Relaxed structures: CdZn4S4Te

In CdZn4S4Te, every Cd atom was replaced by Mg or Hg. Each began in the structure of CdZn4S4Te, and the atoms and the lattice relaxed within its symmetry.

CdZn4S4Te (R3m), relaxed in r2SCAN:
{"group": "R3m", "cell": {"a": 3.977, "c": 49.084}, "sites": [["Cd", "3a", 0, 0, 0.998], ["S", "3a", 0, 0, 0.0497], ["S", "3a", 0, 0, 0.3111], ["S", "3a", 0, 0, 0.5209], ["S", "3a", 0, 0, 0.916], ["Te", "3a", 0, 0, 0.7844], ["Zn", "3a", 0, 0, 0.2636], ["Zn", "3a", 0, 0, 0.4737], ["Zn", "3a", 0, 0, 0.7308], ["Zn", "3a", 0, 0, 0.8685]]}

CdZn4S4Te (R3m), relaxed in PBEsol:
{"group": "R3m", "cell": {"a": 3.947, "c": 48.744}, "sites": [["Cd", "3a", 0, 0, 0.002], ["S", "3a", 0, 0, 0.0839], ["S", "3a", 0, 0, 0.479], ["S", "3a", 0, 0, 0.6888], ["S", "3a", 0, 0, 0.9504], ["Te", "3a", 0, 0, 0.2158], ["Zn", "3a", 0, 0, 0.1315], ["Zn", "3a", 0, 0, 0.2694], ["Zn", "3a", 0, 0, 0.5262], ["Zn", "3a", 0, 0, 0.7364]]}

CdZn4S4Te (R3m), relaxed in r2SCAN+rVV10:
{"group": "R3m", "cell": {"a": 3.958, "c": 48.901}, "sites": [["Cd", "3a", 0, 0, 0.0019], ["S", "3a", 0, 0, 0.084], ["S", "3a", 0, 0, 0.479], ["S", "3a", 0, 0, 0.689], ["S", "3a", 0, 0, 0.9503], ["Te", "3a", 0, 0, 0.2157], ["Zn", "3a", 0, 0, 0.1316], ["Zn", "3a", 0, 0, 0.2693], ["Zn", "3a", 0, 0, 0.5262], ["Zn", "3a", 0, 0, 0.7365]]}

MgZn4S4Te (R3m), relaxed in r2SCAN:
{"group": "R3m", "cell": {"a": 3.956, "c": 48.472}, "sites": [["Mg", "3a", 0, 0, 0.9969], ["S", "3a", 0, 0, 0.0476], ["S", "3a", 0, 0, 0.3135], ["S", "3a", 0, 0, 0.5212], ["S", "3a", 0, 0, 0.9172], ["Te", "3a", 0, 0, 0.7835], ["Zn", "3a", 0, 0, 0.2653], ["Zn", "3a", 0, 0, 0.4733], ["Zn", "3a", 0, 0, 0.7292], ["Zn", "3a", 0, 0, 0.8689]]}

MgZn4S4Te (R3m), relaxed in PBEsol:
{"group": "R3m", "cell": {"a": 3.931, "c": 48.233}, "sites": [["Mg", "3a", 0, 0, 0.003], ["S", "3a", 0, 0, 0.0829], ["S", "3a", 0, 0, 0.4788], ["S", "3a", 0, 0, 0.6868], ["S", "3a", 0, 0, 0.9521], ["Te", "3a", 0, 0, 0.2165], ["Zn", "3a", 0, 0, 0.1311], ["Zn", "3a", 0, 0, 0.2707], ["Zn", "3a", 0, 0, 0.5265], ["Zn", "3a", 0, 0, 0.735]]}

MgZn4S4Te (R3m), relaxed in r2SCAN+rVV10:
{"group": "R3m", "cell": {"a": 3.939, "c": 48.298}, "sites": [["Mg", "3a", 0, 0, 0.9969], ["S", "3a", 0, 0, 0.0477], ["S", "3a", 0, 0, 0.3134], ["S", "3a", 0, 0, 0.5212], ["S", "3a", 0, 0, 0.9172], ["Te", "3a", 0, 0, 0.7835], ["Zn", "3a", 0, 0, 0.2652], ["Zn", "3a", 0, 0, 0.4734], ["Zn", "3a", 0, 0, 0.7292], ["Zn", "3a", 0, 0, 0.8689]]}

HgZn4S4Te (R3m), relaxed in PBEsol:
{"group": "R3m", "cell": {"a": 3.951, "c": 48.9}, "sites": [["Hg", "3a", 0, 0, 0.0013], ["S", "3a", 0, 0, 0.0842], ["S", "3a", 0, 0, 0.4791], ["S", "3a", 0, 0, 0.6894], ["S", "3a", 0, 0, 0.9499], ["Te", "3a", 0, 0, 0.2157], ["Zn", "3a", 0, 0, 0.1316], ["Zn", "3a", 0, 0, 0.2693], ["Zn", "3a", 0, 0, 0.5261], ["Zn", "3a", 0, 0, 0.7367]]}

HgZn4S4Te (R3m), relaxed in r2SCAN+rVV10:
{"group": "R3m", "cell": {"a": 3.959, "c": 49.051}, "sites": [["Hg", "3a", 0, 0, 0.0011], ["S", "3a", 0, 0, 0.0843], ["S", "3a", 0, 0, 0.4792], ["S", "3a", 0, 0, 0.6896], ["S", "3a", 0, 0, 0.9497], ["Te", "3a", 0, 0, 0.2156], ["Zn", "3a", 0, 0, 0.1317], ["Zn", "3a", 0, 0, 0.2691], ["Zn", "3a", 0, 0, 0.5262], ["Zn", "3a", 0, 0, 0.7368]]}

MgZn4S4Te (R3m), held on the lattice of CdZn4S4Te, relaxed in r2SCAN:
{"group": "R3m", "cell": {"a": 3.977, "c": 49.085}, "sites": [["Mg", "3a", 0, 0, 0.0031], ["S", "3a", 0, 0, 0.0829], ["S", "3a", 0, 0, 0.479], ["S", "3a", 0, 0, 0.6867], ["S", "3a", 0, 0, 0.9524], ["Te", "3a", 0, 0, 0.2164], ["Zn", "3a", 0, 0, 0.131], ["Zn", "3a", 0, 0, 0.2706], ["Zn", "3a", 0, 0, 0.5266], ["Zn", "3a", 0, 0, 0.7347]]}

MgZn4S4Te (R3m), held on the lattice of CdZn4S4Te, relaxed in PBEsol:
{"group": "R3m", "cell": {"a": 3.947, "c": 48.744}, "sites": [["Mg", "3a", 0, 0, 0.0029], ["S", "3a", 0, 0, 0.083], ["S", "3a", 0, 0, 0.4789], ["S", "3a", 0, 0, 0.687], ["S", "3a", 0, 0, 0.9521], ["Te", "3a", 0, 0, 0.2164], ["Zn", "3a", 0, 0, 0.1311], ["Zn", "3a", 0, 0, 0.2705], ["Zn", "3a", 0, 0, 0.5265], ["Zn", "3a", 0, 0, 0.7349]]}

MgZn4S4Te (R3m), held on the lattice of CdZn4S4Te, relaxed in r2SCAN+rVV10:
{"group": "R3m", "cell": {"a": 3.958, "c": 48.901}, "sites": [["Mg", "3a", 0, 0, 0.003], ["S", "3a", 0, 0, 0.083], ["S", "3a", 0, 0, 0.4789], ["S", "3a", 0, 0, 0.6867], ["S", "3a", 0, 0, 0.9523], ["Te", "3a", 0, 0, 0.2165], ["Zn", "3a", 0, 0, 0.131], ["Zn", "3a", 0, 0, 0.2706], ["Zn", "3a", 0, 0, 0.5266], ["Zn", "3a", 0, 0, 0.7348]]}
